Computed properties of Mg2HgO3 (P4/nmm)

Mg2HgO3 was derived from Mg2ZnO3 (P4/nmm; itself made from MgO by substitution) by replacing Zn by Hg.

The geometry is from r2SCAN (VASP, 520 eV cutoff) under symmetry constraints. Values from PBEsol (VASP) and the machine-learned potential PET-OMat-S follow a separate relaxation.

Computing times, on virtual CPUs of a shared AMD EPYC server
Method | k-points | One run
r2SCAN (VASP) | 11×11×3 | 4 min on 2 CPUs
PBEsol (VASP) | 11×11×3 | 2 min on 1 CPU
LAK (VASP) | 11×11×3 | 14 min on 1 CPU
TASK (VASP) | 11×11×3 | 5.1 min on 1 CPU
HSE06 (VASP) | 12×12×4 | 1.7 h on 16 CPUs
PET-OMat-S | n/a | under 1 s on 1 CPU
One run is the wall time to compute the 12-atom cell from scratch, at fixed geometry with those k-points, plus any analysis of its bands, orbitals and charges, which differs between methods. HSE06 (VASP) takes its exact exchange from every second k-point along each axis.

A machine-learned potential finds that this structure, once disturbed, distorts and gains at least 9 meV per atom. The density of states is a broadened average over interpolated bands, and can be 20% or more from the value at the Fermi level itself.

The crystal is tetragonal, P4/nmm (No. 129, origin choice 1), with a = 3.147 Å, c = 13.907 Å. Its sites are O 2c (0, 1/2, 0.0733), 2c (1/2, 0, 0.2188), 2c (0, 1/2, 0.3772); Mg 2c (0, 1/2, 0.2202), 2c (1/2, 0, 0.0728); Hg 2c (1/2, 0, 0.3983).

Property | r2SCAN | PBEsol | PET-OMat-S
Formation energy (eV/atom) | −1.980 | −1.852 | n/a
Volume per atom (Å³) | 11.48 | 11.44 | 11.99
Density of states within 0.4 eV of E_F (states/eV per atom) | 0.07 | 0.07 | n/a
Highest phonon at Γ (cm⁻¹) | n/a | 624 | 622

It has no band gap in r2SCAN, and the states at the Fermi level are mainly O p and Hg d. It has none in HSE06 either.

At 0 K, PBEsol finds it unstable against strain.